Relaxed structures: NbN

Biaxial strain was applied to NbN in the (10-10) plane. Positive strain is tensile. The atoms and the rest of the lattice relaxed, so that the only stress is the imposed one.

NbN (P-6m2), -1% biaxial strain in the (10-10) plane, relaxed in PBEsol (our DFT code):
{"group": "Amm2", "cell": {"a": 2.828, "b": 2.906, "c": 5.116}, "sites": [["N", "2b", 0.5, 0, 0.3328], ["Nb", "2a", 0, 0, 0.0005]]}

NbN (P-6m2), -1% biaxial strain in the (10-10) plane, relaxed in LDA (VASP):
{"group": "Amm2", "cell": {"a": 2.832, "b": 2.909, "c": 5.123}, "sites": [["N", "2b", 0.5, 0, 0.3328], ["Nb", "2a", 0, 0, 0.0006]]}

NbN (P-6m2), -1% biaxial strain in the (10-10) plane, relaxed in r2SCAN (our DFT code):
{"group": "Amm2", "cell": {"a": 2.848, "b": 2.923, "c": 5.145}, "sites": [["N", "2b", 0.5, 0, 0.333], ["Nb", "2a", 0, 0, 0.0004]]}

NbN (P-6m2), -1% biaxial strain in the (10-10) plane, relaxed in mBEEF (VASP):
{"group": "Amm2", "cell": {"a": 2.829, "b": 2.91, "c": 5.122}, "sites": [["N", "2b", 0.5, 0, 0.333], ["Nb", "2a", 0, 0, 0.0004]]}

NbN (P-6m2), -2% biaxial strain in the (10-10) plane, relaxed in PBEsol (our DFT code):
{"group": "Amm2", "cell": {"a": 2.799, "b": 2.876, "c": 5.148}, "sites": [["N", "2b", 0.5, 0, 0.3323], ["Nb", "2a", 0, 0, 0.001]]}

NbN (P-6m2), -2% biaxial strain in the (10-10) plane, relaxed in LDA (VASP):
{"group": "Amm2", "cell": {"a": 2.804, "b": 2.879, "c": 5.157}, "sites": [["N", "2b", 0.5, 0, 0.3322], ["Nb", "2a", 0, 0, 0.0012]]}

NbN (P-6m2), -2% biaxial strain in the (10-10) plane, relaxed in r2SCAN (our DFT code):
{"group": "Amm2", "cell": {"a": 2.819, "b": 2.894, "c": 5.175}, "sites": [["N", "2b", 0.5, 0, 0.3326], ["Nb", "2a", 0, 0, 0.0008]]}

NbN (P-6m2), -2% biaxial strain in the (10-10) plane, relaxed in mBEEF (VASP):
{"group": "Amm2", "cell": {"a": 2.801, "b": 2.881, "c": 5.153}, "sites": [["N", "2b", 0.5, 0, 0.3326], ["Nb", "2a", 0, 0, 0.0008]]}

NbN (P-6m2), -3% biaxial strain in the (10-10) plane, relaxed in PBEsol (our DFT code):
{"group": "Amm2", "cell": {"a": 2.771, "b": 2.847, "c": 5.179}, "sites": [["N", "2b", 0.5, 0, 0.3317], ["Nb", "2a", 0, 0, 0.0016]]}

NbN (P-6m2), -3% biaxial strain in the (10-10) plane, relaxed in LDA (VASP):
{"group": "Amm2", "cell": {"a": 2.775, "b": 2.85, "c": 5.19}, "sites": [["N", "2b", 0.5, 0, 0.3315], ["Nb", "2a", 0, 0, 0.0018]]}

NbN (P-6m2), -3% biaxial strain in the (10-10) plane, relaxed in r2SCAN (our DFT code):
{"group": "Amm2", "cell": {"a": 2.79, "b": 2.864, "c": 5.206}, "sites": [["N", "2b", 0.5, 0, 0.332], ["Nb", "2a", 0, 0, 0.0013]]}

NbN (P-6m2), -3% biaxial strain in the (10-10) plane, relaxed in mBEEF (VASP):
{"group": "Amm2", "cell": {"a": 2.772, "b": 2.851, "c": 5.183}, "sites": [["N", "2b", 0.5, 0, 0.332], ["Nb", "2a", 0, 0, 0.0013]]}

NbN (P-6m2), -3% biaxial strain in the (10-10) plane, other dimensions held, relaxed in PBEsol (our DFT code):
{"group": "Amm2", "cell": {"a": 2.771, "b": 2.847, "c": 5.084}, "sites": [["N", "2b", 0.5, 0, 0.3321], ["Nb", "2a", 0, 0, 0.0012]]}

NbN (P-6m2), -3% biaxial strain in the (10-10) plane, other dimensions held, relaxed in LDA (VASP):
{"group": "Amm2", "cell": {"a": 2.775, "b": 2.85, "c": 5.089}, "sites": [["N", "2b", 0.5, 0, 0.3321], ["Nb", "2a", 0, 0, 0.0013]]}

NbN (P-6m2), -3% biaxial strain in the (10-10) plane, other dimensions held, relaxed in r2SCAN (our DFT code):
{"group": "Amm2", "cell": {"a": 2.79, "b": 2.864, "c": 5.115}, "sites": [["N", "2b", 0.5, 0, 0.3324], ["Nb", "2a", 0, 0, 0.001]]}

NbN (P-6m2), -3% biaxial strain in the (10-10) plane, other dimensions held, relaxed in mBEEF (VASP):
{"group": "Amm2", "cell": {"a": 2.772, "b": 2.851, "c": 5.092}, "sites": [["N", "2b", 0.5, 0, 0.3324], ["Nb", "2a", 0, 0, 0.001]]}
